Relaxed structures: BaAl2ZrO6

Hydrostatic pressure was applied to BaAl2ZrO6. The atoms and the lattice relaxed at each pressure.

BaAl2ZrO6 (R32), at 3 GPa, relaxed in r2SCAN (VASP):
{"group": "R32", "cell": {"a": 5.318, "c": 13.047}, "sites": [["Al", "6c", 0, 0, 0.2541], ["Ba", "3a", 0, 0, 0], ["O", "9d", 0, 0.4669, 0], ["O", "9e", 0, 0.6099, 0.5], ["Zr", "3b", 0, 0, 0.5]]}

BaAl2ZrO6 (R32), at 3 GPa, relaxed in PBEsol (VASP):
{"group": "R32", "cell": {"a": 5.309, "c": 12.987}, "sites": [["Al", "6c", 0, 0, 0.2536], ["Ba", "3a", 0, 0, 0], ["O", "9d", 0, 0.4658, 0], ["O", "9e", 0, 0.6106, 0.5], ["Zr", "3b", 0, 0, 0.5]]}

BaAl2ZrO6 (R32), at 6 GPa, relaxed in r2SCAN (VASP):
{"group": "R32", "cell": {"a": 5.295, "c": 12.966}, "sites": [["Al", "6c", 0, 0, 0.2536], ["Ba", "3a", 0, 0, 0], ["O", "9d", 0, 0.4672, 0], ["O", "9e", 0, 0.6085, 0.5], ["Zr", "3b", 0, 0, 0.5]]}

BaAl2ZrO6 (R32), at 12 GPa, relaxed in r2SCAN (VASP):
{"group": "R32", "cell": {"a": 5.253, "c": 12.821}, "sites": [["Al", "6c", 0, 0, 0.2529], ["Ba", "3a", 0, 0, 0], ["O", "9d", 0, 0.4677, 0], ["O", "9e", 0, 0.6059, 0.5], ["Zr", "3b", 0, 0, 0.5]]}

BaAl2ZrO6 (R32), at 12 GPa, relaxed in PBEsol (VASP):
{"group": "R32", "cell": {"a": 5.242, "c": 12.757}, "sites": [["Al", "6c", 0, 0, 0.2524], ["Ba", "3a", 0, 0, 0], ["O", "9d", 0, 0.4667, 0], ["O", "9e", 0, 0.6066, 0.5], ["Zr", "3b", 0, 0, 0.5]]}
